Relaxed structures: Sc2Cu3Ga

In Sc2Cu3Ga, one Ga atom in 4 was replaced by Li or Si. All runs used one cell of 24 atoms, in which the atoms and the lattice relaxed.

Sc2Cu3Ga (R-3m), relaxed in PBEsol (our DFT code):
{"group": "R-3m", "cell": {"a": 5.048, "c": 12.213}, "sites": [["Cu", "9d", 0, 0.5, 0.5], ["Ga", "3a", 0, 0, 0], ["Sc", "6c", 0, 0, 0.375]]}

Sc2Cu3Ga (R-3m), relaxed in SG4 (VASP):
{"group": "R-3m", "cell": {"a": 5.063, "c": 12.258}, "sites": [["Cu", "9d", 0, 0.5, 0.5], ["Ga", "3a", 0, 0, 0], ["Sc", "6c", 0, 0, 0.3748]]}

Sc2Cu3Ga (R-3m), relaxed in r2SCAN+D3(BJ)-ATM (our DFT code):
{"group": "R-3m", "cell": {"a": 5.061, "c": 12.224}, "sites": [["Cu", "9d", 0, 0.5, 0.5], ["Ga", "3a", 0, 0, 0], ["Sc", "6c", 0, 0, 0.3749]]}

Sc2Cu3Ga (R-3m), relaxed in HSE06 (our DFT code):
{"group": "R-3m", "cell": {"a": 5.14, "c": 12.361}, "sites": [["Cu", "9d", 0, 0.5, 0.5], ["Ga", "3a", 0, 0, 0], ["Sc", "6c", 0, 0, 0.3738]]}

Li substituting for Ga in Sc2Cu3Ga (R-3m), 1 in 4, relaxed in r2SCAN (our DFT code):
{"group": "R-3m", "cell": {"a": 10.168, "c": 12.291}, "sites": [["Cu", "18g", 0, 0.2502, 0.5], ["Cu", "18h", 0.0828, 0.1655, 0.1657], ["Ga", "9e", 0, 0.5, 0], ["Li", "3a", 0, 0, 0], ["Sc", "6c", 0, 0, 0.3755], ["Sc", "18h", 0.0045, 0.5022, 0.3751]]}

Li substituting for Ga in Sc2Cu3Ga (R-3m), 1 in 4, relaxed in PBEsol (our DFT code):
{"group": "R-3m", "cell": {"a": 10.095, "c": 12.218}, "sites": [["Cu", "18g", 0, 0.2502, 0.5], ["Cu", "18h", 0.0828, 0.1656, 0.1656], ["Ga", "9e", 0, 0.5, 0], ["Li", "3a", 0, 0, 0], ["Sc", "6c", 0, 0, 0.3752], ["Sc", "18h", 0.0039, 0.5019, 0.375]]}

Li substituting for Ga in Sc2Cu3Ga (R-3m), 1 in 4, relaxed in SG4 (VASP):
{"group": "R-3m", "cell": {"a": 10.128, "c": 12.257}, "sites": [["Cu", "18g", 0, 0.2502, 0.5], ["Cu", "18h", 0.0828, 0.1656, 0.1657], ["Ga", "9e", 0, 0.5, 0], ["Li", "3a", 0, 0, 0], ["Sc", "6c", 0, 0, 0.3751], ["Sc", "18h", 0.0039, 0.502, 0.3749]]}

Li substituting for Ga in Sc2Cu3Ga (R-3m), 1 in 4, relaxed in r2SCAN+D3(BJ)-ATM (our DFT code):
{"group": "R-3m", "cell": {"a": 10.119, "c": 12.238}, "sites": [["Cu", "18g", 0, 0.2503, 0.5], ["Cu", "18h", 0.0828, 0.1655, 0.1655], ["Ga", "9e", 0, 0.5, 0], ["Li", "3a", 0, 0, 0], ["Sc", "6c", 0, 0, 0.3754], ["Sc", "18h", 0.0041, 0.502, 0.3752]]}

Li substituting for Ga in Sc2Cu3Ga (R-3m), 1 in 4, relaxed in HSE06 (our DFT code):
{"group": "R-3m", "cell": {"a": 10.289, "c": 12.394}, "sites": [["Cu", "18g", 0, 0.2502, 0.5], ["Cu", "18h", 0.0828, 0.1656, 0.1655], ["Ga", "9e", 0, 0.5, 0], ["Li", "3a", 0, 0, 0], ["Sc", "6c", 0, 0, 0.3755], ["Sc", "18h", 0.0058, 0.5029, 0.3742]]}

Si substituting for Ga in Sc2Cu3Ga (R-3m), 1 in 4, relaxed in r2SCAN (our DFT code):
{"group": "R-3m", "cell": {"a": 10.138, "c": 12.224}, "sites": [["Cu", "18g", 0, 0.2502, 0.5], ["Cu", "18h", 0.0829, 0.1657, 0.1638], ["Ga", "9e", 0, 0.5, 0], ["Sc", "6c", 0, 0, 0.3736], ["Sc", "18h", 0.0029, 0.5014, 0.6253], ["Si", "3a", 0, 0, 0]]}

Si substituting for Ga in Sc2Cu3Ga (R-3m), 1 in 4, relaxed in PBEsol (our DFT code):
{"group": "R-3m", "cell": {"a": 10.067, "c": 12.174}, "sites": [["Cu", "18g", 0, 0.2502, 0.5], ["Cu", "18h", 0.083, 0.1659, 0.164], ["Ga", "9e", 0, 0.5, 0], ["Sc", "6c", 0, 0, 0.3734], ["Sc", "18h", 0.0033, 0.5016, 0.6253], ["Si", "3a", 0, 0, 0]]}

Si substituting for Ga in Sc2Cu3Ga (R-3m), 1 in 4, relaxed in SG4 (VASP):
{"group": "R-3m", "cell": {"a": 10.094, "c": 12.219}, "sites": [["Cu", "18g", 0, 0.2502, 0.5], ["Cu", "18h", 0.0829, 0.1659, 0.1641], ["Ga", "9e", 0, 0.5, 0], ["Sc", "6c", 0, 0, 0.3734], ["Sc", "18h", 0.0033, 0.5016, 0.6254], ["Si", "3a", 0, 0, 0]]}

Si substituting for Ga in Sc2Cu3Ga (R-3m), 1 in 4, relaxed in r2SCAN+D3(BJ)-ATM (our DFT code):
{"group": "R-3m", "cell": {"a": 10.093, "c": 12.174}, "sites": [["Cu", "18g", 0, 0.2502, 0.5], ["Cu", "18h", 0.0829, 0.1658, 0.1639], ["Ga", "9e", 0, 0.5, 0], ["Sc", "6c", 0, 0, 0.3736], ["Sc", "18h", 0.0028, 0.5014, 0.6252], ["Si", "3a", 0, 0, 0]]}

Si substituting for Ga in Sc2Cu3Ga (R-3m), 1 in 4, relaxed in HSE06 (our DFT code):
{"group": "R-3m", "cell": {"a": 10.243, "c": 12.311}, "sites": [["Cu", "18g", 0, 0.2502, 0.5], ["Cu", "18h", 0.0828, 0.1656, 0.164], ["Ga", "9e", 0, 0.5, 0], ["Sc", "6c", 0, 0, 0.3725], ["Sc", "18h", 0.0035, 0.5018, 0.6258], ["Si", "3a", 0, 0, 0]]}
